Computed properties of Cs3MoO3Cl3 (R3)

This crystal was derived from Cs3MoO3F3 (R3) by replacing F by Cl.

We optimised the atoms and lattice with plane-wave HSE06 in VASP, keeping the symmetry. We then ran TM (VASP) on the result. For comparison we relaxed it with r2SCAN (VASP) and the machine-learned potential PET-MAD-S 1.6+D3(BJ).

Computing times, on virtual CPUs of a shared Intel Xeon server
Method | k-points | One run
HSE06 (VASP) | 3×3×3 | 9.7 min on 16 CPUs
r2SCAN (VASP) | 5×5×5 | 3.3 min on 6 CPUs
TM (VASP) | 5×5×5 | 9.8 min on 2 CPUs
HSEsol (VASP) | 3×3×3 | 4 min on 16 CPUs
PET-MAD-S 1.6+D3(BJ) | n/a | under 1 s on 1 CPU
One run is the wall time to compute the 10-atom cell from scratch, at fixed geometry with those k-points, plus any analysis of its bands, orbitals and charges, which differs between methods. Semilocal runs correct the energies, forces and stresses of HSE06 (VASP) for a coarse k-mesh, and a single run's time leaves them out.

A machine-learned potential finds that this structure, once disturbed, distorts and gains at least 13 meV per atom. TM is Tao and Mo's meta-GGA, which comes from an expansion of the density matrix. TM typically makes a semiconductor's gap 1.0 eV too narrow. The HSE06 k-mesh is coarse, which can put its gap about 0.05 eV off.

Method | Band gap (eV) | Formation energy (eV/atom) | Volume per atom (Å³)
HSE06 | 4.76 | −1.941 | 28.87
r2SCAN | 3.68 | −2.122 | 28.30
PET-MAD-S 1.6+D3(BJ) | n/a | n/a | 27.61
TM | 3.55 | n/a | n/a

In HSE06 the gap is nearly direct.

At 0 K, PET-MAD-S 1.6+D3(BJ) finds a vibration that is very soft or unstable.

data_Cs3MoO3Cl3
_symmetry_space_group_name_H-M 'R3'
_symmetry_Int_Tables_number 146
_cell_length_a 7.464
_cell_length_b 7.464
_cell_length_c 17.954
_cell_angle_alpha 90
_cell_angle_beta 90
_cell_angle_gamma 120
loop_
_atom_site_label
_atom_site_fract_x
_atom_site_fract_y
_atom_site_fract_z
O1 0.4304 0.1691 0.1462
Cl1 0.5615 0.0363 0.0046
Mo1 0 0 0.7717
Cs1 0 0 0.9803
Cs2 0 0 0.2087
Cs3 0 0 0.4888